Relaxed structures: ZrPtSe2Te2

A uniaxial stress strained ZrPtSe2Te2 along [11-20]. Positive strain is tensile. The atoms and the rest of the lattice relaxed, so that the only stress is the imposed one.

ZrPtSe2Te2 (P3m1), -0.75% uniaxial strain along [11-20], relaxed in r2SCAN+D3(BJ):
{"group": "Cm", "cell": {"a": 6.715, "b": 3.84, "c": 11.93, "beta": 90.29}, "sites": [["Pt", "2a", 0.4998, 0.5, 0.9956], ["Se", "2a", 0.1664, 0.5, 0.8882], ["Se", "2a", 0.1666, 0.5, 0.3649], ["Te", "2a", 0.3331, 0, 0.1131], ["Te", "2a", 0.3341, 0, 0.6467], ["Zr", "2a", 0, 0, 0.4915]]}

ZrPtSe2Te2 (P3m1), -0.75% uniaxial strain along [11-20], relaxed in rVV10:
{"group": "Cm", "cell": {"a": 6.828, "b": 3.905, "c": 11.926, "beta": 90.25}, "sites": [["Pt", "2a", 0.0002, 0, 0.9952], ["Se", "2a", 0.1664, 0.5, 0.3632], ["Se", "2a", 0.1668, 0.5, 0.8851], ["Te", "2a", 0.3334, 0, 0.1161], ["Te", "2a", 0.3335, 0, 0.6489], ["Zr", "2a", 0.4997, 0.5, 0.4915]]}

ZrPtSe2Te2 (P3m1), -0.75% uniaxial strain along [11-20], relaxed in HSE06+D3(BJ):
{"group": "Cm", "cell": {"a": 6.614, "b": 3.781, "c": 11.237, "beta": 90.25}, "sites": [["Pt", "2a", 0.0001, 0, 0.9939], ["Se", "2a", 0.1665, 0.5, 0.3564], ["Se", "2a", 0.167, 0.5, 0.8816], ["Te", "2a", 0.3331, 0, 0.119], ["Te", "2a", 0.3335, 0, 0.6564], ["Zr", "2a", 0.4997, 0.5, 0.4926]]}

ZrPtSe2Te2 (P3m1), +0.75% uniaxial strain along [11-20], relaxed in r2SCAN+D3(BJ):
{"group": "Cm", "cell": {"a": 6.688, "b": 3.898, "c": 11.873, "beta": 90.26}, "sites": [["Pt", "2a", 0.0002, 0, 0.9955], ["Se", "2a", 0.3331, 0, 0.3652], ["Se", "2a", 0.3334, 0, 0.8885], ["Te", "2a", 0.1667, 0.5, 0.1126], ["Te", "2a", 0.167, 0.5, 0.6467], ["Zr", "2a", 0.4996, 0.5, 0.4916]]}

ZrPtSe2Te2 (P3m1), +0.75% uniaxial strain along [11-20], relaxed in rVV10:
{"group": "Cm", "cell": {"a": 6.801, "b": 3.964, "c": 11.86, "beta": 90.27}, "sites": [["Pt", "2a", 0.0001, 0, 0.9953], ["Se", "2a", 0.3331, 0, 0.3633], ["Se", "2a", 0.3334, 0, 0.8853], ["Te", "2a", 0.1666, 0.5, 0.1157], ["Te", "2a", 0.167, 0.5, 0.6489], ["Zr", "2a", 0.4997, 0.5, 0.4915]]}

ZrPtSe2Te2 (P3m1), +0.75% uniaxial strain along [11-20], relaxed in HSE06+D3(BJ):
{"group": "Cm", "cell": {"a": 6.585, "b": 3.838, "c": 11.194, "beta": 90.25}, "sites": [["Pt", "2a", 0.0002, 0, 0.994], ["Se", "2a", 0.3332, 0, 0.3566], ["Se", "2a", 0.3337, 0, 0.8821], ["Te", "2a", 0.1665, 0.5, 0.1185], ["Te", "2a", 0.1668, 0.5, 0.6563], ["Zr", "2a", 0.4997, 0.5, 0.4925]]}

ZrPtSe2Te2 (P3m1), +1.5% uniaxial strain along [11-20], relaxed in r2SCAN+D3(BJ):
{"group": "Cm", "cell": {"a": 6.674, "b": 3.927, "c": 11.845, "beta": 90.53}, "sites": [["Pt", "2a", 0.0003, 0, 0.9955], ["Se", "2a", 0.3329, 0, 0.3653], ["Se", "2a", 0.3334, 0, 0.8886], ["Te", "2a", 0.1666, 0.5, 0.1123], ["Te", "2a", 0.1674, 0.5, 0.6468], ["Zr", "2a", 0.4993, 0.5, 0.4915]]}

ZrPtSe2Te2 (P3m1), +1.5% uniaxial strain along [11-20], relaxed in rVV10:
{"group": "Cm", "cell": {"a": 6.787, "b": 3.993, "c": 11.829, "beta": 90.53}, "sites": [["Pt", "2a", 0.0003, 0, 0.9953], ["Se", "2a", 0.3329, 0, 0.3634], ["Se", "2a", 0.3334, 0, 0.8854], ["Te", "2a", 0.1667, 0.5, 0.1156], ["Te", "2a", 0.1674, 0.5, 0.6489], ["Zr", "2a", 0.4994, 0.5, 0.4914]]}

ZrPtSe2Te2 (P3m1), +1.5% uniaxial strain along [11-20], relaxed in HSE06+D3(BJ):
{"group": "Cm", "cell": {"a": 6.57, "b": 3.867, "c": 11.175, "beta": 90.51}, "sites": [["Pt", "2a", 0.0003, 0, 0.9941], ["Se", "2a", 0.333, 0, 0.3567], ["Se", "2a", 0.3339, 0, 0.8824], ["Te", "2a", 0.1664, 0.5, 0.1182], ["Te", "2a", 0.1671, 0.5, 0.6561], ["Zr", "2a", 0.4993, 0.5, 0.4924]]}

ZrPtSe2Te2 (P3m1), +1.5% uniaxial strain along [11-20], other dimensions held, relaxed in r2SCAN+D3(BJ):
{"group": "Cm", "cell": {"a": 6.702, "b": 3.927, "c": 11.897, "beta": 90.0}, "sites": [["Pt", "2a", 0.0001, 0, 0.0044], ["Se", "2a", 0.3345, 0, 0.1107], ["Se", "2a", 0.3347, 0, 0.6338], ["Te", "2a", 0.1651, 0.5, 0.8884], ["Te", "2a", 0.1658, 0.5, 0.3541], ["Zr", "2a", 0.4998, 0.5, 0.5085]]}

ZrPtSe2Te2 (P3m1), +1.5% uniaxial strain along [11-20], other dimensions held, relaxed in rVV10:
{"group": "Cm", "cell": {"a": 6.815, "b": 3.993, "c": 11.891, "beta": 90.0}, "sites": [["Pt", "2a", 0.0001, 0, 0.0047], ["Se", "2a", 0.3344, 0, 0.1139], ["Se", "2a", 0.3347, 0, 0.6356], ["Te", "2a", 0.1651, 0.5, 0.8853], ["Te", "2a", 0.1658, 0.5, 0.352], ["Zr", "2a", 0.4999, 0.5, 0.5086]]}

ZrPtSe2Te2 (P3m1), +1.5% uniaxial strain along [11-20], other dimensions held, relaxed in HSE06+D3(BJ):
{"group": "Cm", "cell": {"a": 6.599, "b": 3.867, "c": 11.218, "beta": 90.0}, "sites": [["Pt", "2a", 0, 0, 0.0058], ["Se", "2a", 0.3346, 0, 0.117], ["Se", "2a", 0.3347, 0, 0.6425], ["Te", "2a", 0.1649, 0.5, 0.8825], ["Te", "2a", 0.1659, 0.5, 0.3446], ["Zr", "2a", 0.4998, 0.5, 0.5076]]}
